Relaxed structures: Sc4Pt2AuAg

Films of Sc4Pt2AuAg with (11-20) faces were cut to different thicknesses. Each has the bulk's composition, and bare surfaces. Indices refer to the conventional cell of the ordered crystal (R-3m). On the cubic axes of the simpler crystal in which Ag and Au aren't told apart, (11-20) is of the type {110}. The in-plane lattice was held at the bulk's, and all atoms relaxed.

Sc4Pt2AuAg (R-3m), relaxed in PBEsol:
{"group": "R-3m", "cell": {"a": 4.674, "c": 22.982}, "sites": [["Ag", "3a", 0, 0, 0], ["Au", "3b", 0, 0, 0.5], ["Pt", "6c", 0, 0, 0.2536], ["Sc", "6c", 0, 0, 0.1257], ["Sc", "6c", 0, 0, 0.3759]]}

The (11-20) surface of Sc4Pt2AuAg (R-3m), 4.7 Å film, relaxed in r2SCAN:
16
Lattice="8.1935 0.0024 0 -2.7109 7.6962 0 0 0 15.3369" pbc="T T F"
Sc 6.85 0.879 6.483
Sc 4.031 2.873 6.493
Ag -1.355 3.848 6.495
Sc 1.452 4.826 6.493
Sc -1.367 6.819 6.483
Au 4.097 0.001 6.558
Pt 1.318 1.939 6.882
Pt 4.165 5.759 6.882
Pt 5.521 1.911 8.455
Pt -0.038 5.787 8.455
Ag 0 0 8.842
Sc 2.808 0.978 8.844
Au 2.741 3.849 8.779
Sc 2.675 6.721 8.844
Sc -0.012 2.971 8.854
Sc 5.495 4.727 8.854

The (11-20) surface of Sc4Pt2AuAg (R-3m), 4.7 Å film, relaxed in PBEsol:
16
Lattice="8.122 -0.0003 0 -2.6898 7.6362 0 0 0 15.3369" pbc="T T F"
Sc 6.791 0.875 6.475
Sc 3.997 2.852 6.487
Ag -1.345 3.818 6.535
Sc 1.435 4.784 6.487
Sc -1.359 6.761 6.475
Au 4.061 0 6.584
Pt 1.31 1.922 6.888
Pt 4.122 5.714 6.888
Pt 5.467 1.896 8.449
Pt -0.034 5.74 8.449
Ag 0 0 8.802
Sc 2.78 0.965 8.85
Au 2.716 3.818 8.753
Sc 2.652 6.67 8.85
Sc -0.014 2.943 8.862
Sc 5.447 4.693 8.862

The (11-20) surface of Sc4Pt2AuAg (R-3m), 7.0 Å film, relaxed in r2SCAN:
24
Lattice="8.1935 0.0024 0 -2.7109 7.6962 0 0 0 17.6738" pbc="T T F"
Sc 6.826 0.904 6.467
Sc 4.038 2.871 6.492
Ag -1.355 3.848 6.501
Sc 1.444 4.827 6.492
Sc -1.344 6.794 6.467
Au 4.097 0.001 6.6
Pt 1.307 1.93 6.779
Pt 4.176 5.768 6.779
Ag 0 0 8.837
Sc 2.737 0.964 8.837
Pt 5.508 1.925 8.837
Sc -0.017 2.913 8.837
Au 2.741 3.849 8.837
Sc 5.5 4.785 8.837
Pt -0.025 5.773 8.837
Sc 2.746 6.734 8.837
Pt 1.307 1.93 10.895
Pt 4.176 5.768 10.895
Au 4.097 0.001 11.073
Sc 6.826 0.904 11.206
Sc 4.038 2.871 11.182
Ag -1.355 3.848 11.173
Sc 1.444 4.827 11.182
Sc -1.344 6.794 11.206

The (11-20) surface of Sc4Pt2AuAg (R-3m), 7.0 Å film, relaxed in PBEsol:
24
Lattice="8.122 -0.0003 0 -2.6898 7.6362 0 0 0 17.6738" pbc="T T F"
Sc 6.771 0.897 6.481
Sc 4.004 2.851 6.503
Ag -1.345 3.818 6.535
Sc 1.428 4.785 6.503
Sc -1.339 6.739 6.481
Au 4.061 0 6.624
Pt 1.301 1.916 6.789
Pt 4.131 5.719 6.789
Ag 0 0 8.837
Sc 2.713 0.956 8.837
Pt 5.455 1.904 8.837
Sc -0.019 2.89 8.837
Au 2.716 3.818 8.837
Sc 5.451 4.745 8.837
Pt -0.023 5.731 8.837
Sc 2.719 6.68 8.837
Pt 1.301 1.916 10.884
Pt 4.131 5.719 10.884
Au 4.061 0 11.049
Ag -1.345 3.818 11.139
Sc 6.771 0.897 11.193
Sc 4.004 2.851 11.171
Sc 1.428 4.785 11.171
Sc -1.339 6.739 11.193

The (11-20) surface of Sc4Pt2AuAg (R-3m), 9.3 Å film, relaxed in r2SCAN:
32
Lattice="8.1935 0.0024 0 -2.7109 7.6962 0 0 0 20.0107" pbc="T T F"
Sc 6.816 0.899 6.428
Sc -1.334 6.8 6.428
Sc 4.032 2.863 6.47
Ag -1.355 3.848 6.491
Sc 1.451 4.836 6.47
Au 4.097 0.001 6.585
Pt 1.311 1.937 6.778
Pt 4.172 5.761 6.778
Pt 5.547 1.916 8.687
Pt -0.065 5.783 8.687
Ag 0 0 8.759
Sc 2.738 0.968 8.847
Sc 0.002 2.907 8.841
Au 2.741 3.849 8.801
Sc 5.48 4.792 8.841
Sc 2.745 6.73 8.847
Au 4.097 0.001 11.21
Sc 6.836 0.943 11.169
Sc 4.1 2.882 11.164
Sc 1.383 4.816 11.164
Sc -1.353 6.755 11.169
Pt 1.291 1.935 11.324
Ag -1.355 3.848 11.252
Pt 4.192 5.764 11.324
Pt 5.527 1.913 13.233
Pt -0.044 5.785 13.233
Au 2.741 3.849 13.426
Ag 0 0 13.52
Sc 2.806 0.988 13.541
Sc 2.676 6.711 13.541
Sc 0.022 2.952 13.582
Sc 5.461 4.747 13.582

The (11-20) surface of Sc4Pt2AuAg (R-3m), 9.3 Å film, relaxed in PBEsol:
32
Lattice="8.122 -0.0003 0 -2.6898 7.6362 0 0 0 20.0107" pbc="T T F"
Sc 6.762 0.893 6.438
Sc -1.329 6.743 6.438
Sc 3.999 2.843 6.475
Sc 1.433 4.792 6.475
Au 4.061 0 6.623
Ag -1.345 3.818 6.552
Pt 1.306 1.92 6.801
Pt 4.126 5.716 6.801
Ag 0 0 8.746
Pt 5.486 1.903 8.674
Pt -0.054 5.733 8.674
Au 2.716 3.818 8.785
Sc 2.716 0.958 8.863
Sc 0.001 2.882 8.862
Sc 5.431 4.754 8.862
Sc 2.717 6.678 8.863
Sc 6.776 0.935 11.148
Sc 4.062 2.859 11.148
Sc 1.371 4.777 11.148
Sc -1.344 6.7 11.148
Au 4.061 0 11.225
Pt 1.291 1.915 11.337
Ag -1.345 3.818 11.265
Pt 4.141 5.721 11.337
Pt 5.471 1.897 13.21
Pt -0.039 5.739 13.21
Au 2.716 3.818 13.388
Ag 0 0 13.458
Sc 2.778 0.974 13.535
Sc 2.655 6.662 13.535
Sc 0.016 2.925 13.573
Sc 5.417 4.711 13.573

The (11-20) surface of Sc4Pt2AuAg (R-3m), 11.7 Å film, relaxed in r2SCAN:
40
Lattice="8.1935 0.0024 0 -2.7109 7.6962 0 0 0 22.3476" pbc="T T F"
Sc 6.823 0.89 6.423
Sc -1.34 6.808 6.423
Sc 4.022 2.866 6.467
Ag -1.355 3.848 6.487
Sc 1.461 4.833 6.467
Au 4.097 0.001 6.584
Pt 1.317 1.932 6.766
Pt 4.166 5.766 6.766
Pt 5.547 1.93 8.662
Pt -0.064 5.769 8.662
Ag 0 0 8.793
Sc 2.742 0.967 8.837
Sc -0.001 2.911 8.815
Sc 5.483 4.788 8.815
Sc 2.74 6.732 8.837
Au 2.741 3.849 8.851
Au 4.097 0.001 11.174
Sc 6.801 0.959 11.174
Pt 1.257 1.933 11.174
Sc 4.101 2.871 11.174
Ag -1.355 3.848 11.174
Sc 1.382 4.828 11.174
Pt 4.226 5.766 11.174
Sc -1.318 6.74 11.174
Sc 2.742 0.967 13.511
Sc -0.001 2.911 13.533
Au 2.741 3.849 13.496
Sc 5.483 4.788 13.533
Sc 2.74 6.732 13.511
Ag 0 0 13.554
Pt 5.547 1.93 13.685
Pt -0.064 5.769 13.685
Pt 1.317 1.932 15.581
Pt 4.166 5.766 15.581
Au 4.097 0.001 15.764
Sc 6.823 0.89 15.925
Sc 4.022 2.866 15.881
Ag -1.355 3.848 15.86
Sc 1.461 4.833 15.881
Sc -1.34 6.808 15.925

The (11-20) surface of Sc4Pt2AuAg (R-3m), 11.7 Å film, relaxed in PBEsol:
40
Lattice="8.122 -0.0003 0 -2.6898 7.6362 0 0 0 22.3476" pbc="T T F"
Sc 6.769 0.887 6.454
Sc 3.991 2.848 6.493
Ag -1.345 3.818 6.543
Sc 1.441 4.788 6.493
Sc -1.337 6.749 6.454
Au 4.061 0 6.626
Pt 1.311 1.916 6.796
Pt 4.121 5.72 6.796
Pt 5.488 1.91 8.676
Pt -0.056 5.726 8.676
Ag 0 0 8.809
Sc -0.003 2.885 8.838
Sc 5.435 4.75 8.838
Sc 2.718 0.957 8.856
Au 2.716 3.818 8.864
Sc 2.714 6.679 8.856
Au 4.061 0 11.174
Sc 6.745 0.95 11.174
Pt 1.263 1.913 11.174
Sc 4.066 2.848 11.174
Ag -1.345 3.818 11.174
Sc 1.366 4.788 11.174
Pt 4.169 5.723 11.174
Sc -1.313 6.686 11.174
Ag 0 0 13.538
Sc 2.718 0.957 13.492
Sc -0.003 2.885 13.51
Au 2.716 3.818 13.483
Sc 5.435 4.75 13.51
Sc 2.714 6.679 13.492
Pt 5.488 1.91 13.672
Pt -0.056 5.726 13.672
Pt 1.311 1.916 15.551
Pt 4.121 5.72 15.551
Au 4.061 0 15.721
Ag -1.345 3.818 15.804
Sc 6.769 0.887 15.894
Sc 3.991 2.848 15.855
Sc 1.441 4.788 15.855
Sc -1.337 6.749 15.894
